Relaxed structures: Nb2Mn3Ge

The amount of Ta in Nb2Mn3Ge was varied, by putting it in place of one Nb atom in cells of 48, 24 and 12 atoms. In each cell the atoms and the lattice relaxed.

Nb2Mn3Ge (R-3m), spin-polarized, relaxed in PBEsol (our DFT code):
{"group": "R-3m", "cell": {"a": 4.814, "c": 11.969}, "sites": [["Ge", "3a", 0, 0, 0], ["Mn", "9d", 0, 0.5, 0.5], ["Nb", "6c", 0, 0, 0.3775]]}

Nb2Mn3Ge (R-3m), spin-polarized, relaxed in SOGGA (VASP):
{"group": "R-3m", "cell": {"a": 4.804, "c": 11.936}, "sites": [["Ge", "3a", 0, 0, 0], ["Mn", "9d", 0, 0.5, 0.5], ["Nb", "6c", 0, 0, 0.3774]]}

Nb2Mn3Ge (R-3m), spin-polarized, relaxed in HSE12s (our DFT code) (doubtful):
{"group": "R-3m", "cell": {"a": 5.246, "c": 12.656}, "sites": [["Ge", "3a", 0, 0, 0], ["Mn", "9d", 0, 0.5, 0.5], ["Nb", "6c", 0, 0, 0.3716]]}

Ta substituting for Nb in Nb2Mn3Ge (R-3m), 6.25% Ta, spin-polarized, relaxed in PBEsol (our DFT code):
{"group": "R3m", "cell": {"a": 9.631, "c": 23.929}, "sites": [["Ge", "3a", 0, 0, 0.5], ["Ge", "3a", 0, 0, 0.9999], ["Ge", "9b", 0.1667, 0.3334, 0.3334], ["Ge", "9b", 0.167, 0.334, 0.8334], ["Mn", "9b", 0.0832, 0.1665, 0.9164], ["Mn", "9b", 0.0833, 0.1666, 0.4166], ["Mn", "9b", 0.1666, 0.0833, 0.0833], ["Mn", "9b", 0.1667, 0.0833, 0.5833], ["Mn", "18c", 0, 0.2495, 0.7502], ["Mn", "18c", 0.0001, 0.2501, 0.25], ["Nb", "3a", 0, 0, 0.1888], ["Nb", "3a", 0, 0, 0.3113], ["Nb", "3a", 0, 0, 0.6886], ["Nb", "9b", 0, 0.5, 0.8112], ["Nb", "9b", 0, 0.5, 0.6887], ["Nb", "9b", 0.1667, 0.3334, 0.6446], ["Nb", "9b", 0.1667, 0.3335, 0.5221], ["Ta", "3a", 0, 0, 0.8112]]}

Ta substituting for Nb in Nb2Mn3Ge (R-3m), 6.25% Ta, spin-polarized, relaxed in r2SCAN (our DFT code) (doubtful):
{"group": "R3m", "cell": {"a": 9.861, "c": 24.156}, "sites": [["Ge", "3a", 0, 0, 0.5], ["Ge", "3a", 0, 0, 0.9998], ["Ge", "9b", 0.1668, 0.3336, 0.3334], ["Ge", "9b", 0.1669, 0.3338, 0.8333], ["Mn", "9b", 0.0831, 0.1662, 0.9163], ["Mn", "9b", 0.0834, 0.1668, 0.4167], ["Mn", "9b", 0.1666, 0.0833, 0.5833], ["Mn", "9b", 0.167, 0.0835, 0.0832], ["Mn", "18c", 0.0834, 0.4166, 0.9167], ["Mn", "18c", 0.0839, 0.4171, 0.4169], ["Nb", "3a", 0, 0, 0.188], ["Nb", "3a", 0, 0, 0.3122], ["Nb", "3a", 0, 0, 0.6882], ["Nb", "9b", 0.0002, 0.5001, 0.6879], ["Nb", "9b", 0.1667, 0.3333, 0.1453], ["Nb", "9b", 0.1667, 0.3334, 0.6454], ["Nb", "9b", 0.167, 0.3339, 0.5212], ["Ta", "3a", 0, 0, 0.8121]]}

Ta substituting for Nb in Nb2Mn3Ge (R-3m), 12.5% Ta, spin-polarized, relaxed in PBEsol (our DFT code):
{"group": "R3m", "cell": {"a": 9.631, "c": 11.955}, "sites": [["Ge", "3a", 0, 0, 0.0002], ["Ge", "9b", 0.167, 0.3341, 0.3331], ["Mn", "9b", 0.0832, 0.1663, 0.1672], ["Mn", "9b", 0.1666, 0.0833, 0.8334], ["Mn", "18c", 0.0001, 0.2495, 0.4996], ["Nb", "3a", 0, 0, 0.6227], ["Nb", "9b", 0.1667, 0.3334, 0.7111], ["Nb", "9b", 0.1667, 0.3334, 0.9558], ["Ta", "3a", 0, 0, 0.3777]]}

Ta substituting for Nb in Nb2Mn3Ge (R-3m), 12.5% Ta, spin-polarized, relaxed in r2SCAN (our DFT code) (doubtful):
{"group": "R3m", "cell": {"a": 9.842, "c": 12.065}, "sites": [["Ge", "3a", 0, 0, 0.0004], ["Ge", "9b", 0.167, 0.334, 0.3332], ["Mn", "9b", 0.0832, 0.1663, 0.1674], ["Mn", "9b", 0.1668, 0.0834, 0.8335], ["Mn", "18c", 0.084, 0.4172, 0.1662], ["Nb", "3a", 0, 0, 0.6233], ["Nb", "9b", 0.1667, 0.3334, 0.7096], ["Nb", "9b", 0.1669, 0.3338, 0.9574], ["Ta", "3a", 0, 0, 0.3759]]}

Ta substituting for Nb in Nb2Mn3Ge (R-3m), 25% Ta, spin-polarized, relaxed in PBEsol (our DFT code):
12
Lattice="-4.8156 0 0 -2.4078 -4.1704 0 0 2.7803 7.9635" pbc="T T T"
Nb -2.408 -1.39 0.528
Mn -4.816 -1.387 1.994
Mn -3.614 0.694 1.994
Mn -1.201 0.694 1.994
Nb -2.408 -1.39 3.455
Ge -4.816 -2.78 3.979
Ta -4.816 0 4.515
Mn -6.019 -2.086 5.967
Mn -3.612 -2.086 5.967
Mn -2.408 0.001 5.967
Nb -4.816 0 7.442
Ge -2.408 -1.39 7.961

Ta substituting for Nb in Nb2Mn3Ge (R-3m), 25% Ta, spin-polarized, relaxed in SOGGA (VASP):
12
Lattice="-4.8057 0 0 -2.4029 -4.1619 0 0 2.7746 7.9435" pbc="T T T"
Nb -2.403 -1.387 0.526
Mn -4.806 -1.385 1.989
Mn -3.607 0.692 1.989
Mn -1.199 0.692 1.989
Nb -2.403 -1.387 3.446
Ge -4.806 -2.775 3.969
Ta -4.806 0 4.502
Mn -6.006 -2.081 5.953
Mn -3.605 -2.081 5.953
Mn -2.403 0.001 5.953
Nb -4.806 0 7.424
Ge -2.403 -1.387 7.941

Ta substituting for Nb in Nb2Mn3Ge (R-3m), 25% Ta, spin-polarized, relaxed in r2SCAN (our DFT code) (doubtful):
12
Lattice="-4.9264 0 0 -2.4632 -4.2664 0 0 2.8442 8.044" pbc="T T T"
Ge 0 0 -0.001
Nb -2.463 -1.422 0.512
Mn -4.926 -1.421 2.017
Mn -3.696 0.711 2.017
Mn -1.231 0.711 2.017
Nb -2.463 -1.422 3.513
Ge -2.463 1.422 4.023
Ta -4.926 0 4.538
Mn -6.159 -2.133 6.027
Mn -3.694 -2.133 6.027
Mn -2.463 -0.001 6.027
Nb -4.926 0 7.526

Ta substituting for Nb in Nb2Mn3Ge (R-3m), 25% Ta, spin-polarized, relaxed in HSE12s (our DFT code) (doubtful):
12
Lattice="-5.2438 0 0 -2.6219 -4.5412 0 0 3.0275 8.4129" pbc="T T T"
Ge 0 0 0
Nb -2.622 -1.514 0.483
Mn -5.244 -1.512 2.108
Mn -3.934 0.756 2.108
Mn -1.31 0.756 2.108
Nb -2.622 -1.514 3.717
Ge -2.622 1.514 4.207
Ta -5.244 0 4.706
Mn -6.555 -2.271 6.306
Mn -3.933 -2.271 6.306
Mn -2.622 0 6.306
Nb -5.244 0 7.916

Ta substituting for Nb in Nb2Mn3Ge (R-3m), 25% Ta, spin-polarized, relaxed in HSE06 (our DFT code) (doubtful):
12
Lattice="-5.2124 0 0 -2.6062 -4.5141 0 0 3.0094 8.2765" pbc="T T T"
Nb -2.606 -1.505 0.408
Mn -5.212 -1.5 2.067
Mn -3.913 0.75 2.067
Mn -1.299 0.75 2.067
Nb -2.606 -1.505 3.738
Ge -2.606 1.505 4.149
Ta -5.212 0 4.659
Mn -2.606 -0.004 6.216
Mn -3.913 2.259 6.216
Mn -1.3 2.259 6.216
Nb -5.212 0 7.724
Ge -2.606 -1.505 8.271
